Relaxed structures: In7GaTeSe7

Shear strain was applied to In7GaTeSe7 between [11-20] and [0001]. The strain is the decrease of the right angle between them, in hundredths of a radian. Indices refer to the conventional cell of the ordered crystal (P3m1). Only the atoms relaxed in the strained cells.

In7GaTeSe7 (P3m1), +1.8% shear strain between [11-20] and [0001], relaxed in PBE+D3(BJ):
16
Lattice="2.0202 0.0182 3.4991 2.0202 0.0182 -3.4991 0.2991 33.2349 0" pbc="T T T"
In 2.024 1.264 -1.169
Se 2.102 5.488 -1.163
Te 2.081 11.096 -1.163
In 2.171 15.492 -1.169
In 2.181 18.286 -1.169
Se 2.253 22.519 -1.163
Se 2.232 27.48 -1.163
In 2.313 31.706 -1.169
In 0.072 6.751 0.003
In 4.113 9.568 0.003
Ga 0.226 23.559 0.003
In 4.261 26.225 0.003
Se 2.013 2.544 1.163
Se 2.182 14.205 1.163
Se 2.17 19.566 1.163
Se 2.324 30.424 1.163

In7GaTeSe7 (P3m1), +3.6% shear strain between [11-20] and [0001], relaxed in PBE+D3(BJ):
16
Lattice="2.0202 0.0364 3.4991 2.0202 0.0364 -3.4991 0.5982 33.2349 0" pbc="T T T"
In 2.024 1.282 -1.189
In 2.331 15.512 -1.191
In 2.343 18.304 -1.189
In 2.61 31.725 -1.19
Se 2.182 5.506 -1.142
Te 2.137 11.112 -1.141
Se 2.484 22.538 -1.145
Se 2.439 27.497 -1.144
In 0.143 6.75 0.024
In 4.18 9.603 0.026
Ga 0.451 23.559 0.022
In 4.477 26.26 0.023
Se 2.002 2.561 1.144
Se 2.353 14.226 1.141
Se 2.321 19.583 1.144
Se 2.632 30.444 1.142

In7GaTeSe7 (P3m1), +5.4% shear strain between [11-20] and [0001], relaxed in PBE+D3(BJ):
16
Lattice="2.0202 0.0545 3.4991 2.0202 0.0545 -3.4991 0.8973 33.2349 0" pbc="T T T"
In 2.018 1.298 -1.227
In 2.492 15.533 -1.227
In 2.504 18.323 -1.221
In 2.904 31.743 -1.228
Se 2.273 5.529 -1.104
Te 2.191 11.129 -1.1
Se 2.72 22.557 -1.114
Se 2.642 27.51 -1.111
In 0.223 6.753 0.063
In 4.248 9.64 0.067
Ga 0.679 23.557 0.054
In 4.69 26.293 0.056
Se 1.985 2.576 1.106
Se 2.526 14.248 1.105
Se 2.471 19.6 1.111
Se 2.937 30.463 1.105
